Relaxed structures: KO3Cl

In KO3Cl, every K atom was replaced by Li, Na or Cs. Each began in the structure of KO3Cl, and the atoms and the lattice relaxed within its symmetry.

KO3Cl (P21/m), relaxed in PBEsol+D3 (SIESTA):
{"group": "P2_1/m", "cell": {"a": 4.598, "b": 5.436, "c": 6.682, "beta": 107.74}, "sites": [["Cl", "2e", 0.0522, 0.75, 0.1693], ["K", "2e", 0.3493, 0.75, 0.7136], ["O", "2e", 0.2938, 0.25, 0.8803], ["O", "4f", 0.1679, 0.5254, 0.306]]}

LiO3Cl (P21/m), unstable to distortion according to a learned potential, relaxed in PBEsol+D3 (SIESTA) (doubtful: it relaxed to a cell whose proportions differ from the given one's by over 8%):
{"group": "P2_1/m", "cell": {"a": 3.914, "b": 5.2, "c": 5.821, "beta": 102.64}, "sites": [["Cl", "2e", 0.1284, 0.25, 0.1556], ["Li", "2e", 0.3214, 0.25, 0.6616], ["O", "2e", 0.4145, 0.25, 0.0203], ["O", "4f", 0.1924, 0.0171, 0.3227]]}

NaO3Cl (P21/m), relaxed in PBEsol+D3 (SIESTA):
{"group": "P2_1/m", "cell": {"a": 4.174, "b": 5.24, "c": 6.349, "beta": 108.78}, "sites": [["Cl", "2e", 0.1189, 0.25, 0.1678], ["Na", "2e", 0.3443, 0.25, 0.6977], ["O", "2e", 0.4268, 0.25, 0.0906], ["O", "4f", 0.1548, 0.0176, 0.3185]]}

CsO3Cl (P21/m), relaxed in PBEsol (VASP):
{"group": "P2_1/m", "cell": {"a": 5.174, "b": 5.972, "c": 7.527, "beta": 108.55}, "sites": [["Cl", "2e", 0.0499, 0.75, 0.1715], ["Cs", "2e", 0.3524, 0.75, 0.7143], ["O", "2e", 0.2538, 0.25, 0.8733], ["O", "4f", 0.1553, 0.5483, 0.291]]}

CsO3Cl (P21/m), relaxed in PBEsol+D3 (SIESTA):
{"group": "P2_1/m", "cell": {"a": 5.136, "b": 5.777, "c": 6.987, "beta": 107.88}, "sites": [["Cl", "2e", 0.0463, 0.75, 0.153], ["Cs", "2e", 0.3352, 0.75, 0.7141], ["O", "2e", 0.2578, 0.25, 0.8665], ["O", "4f", 0.1692, 0.5375, 0.2771]]}
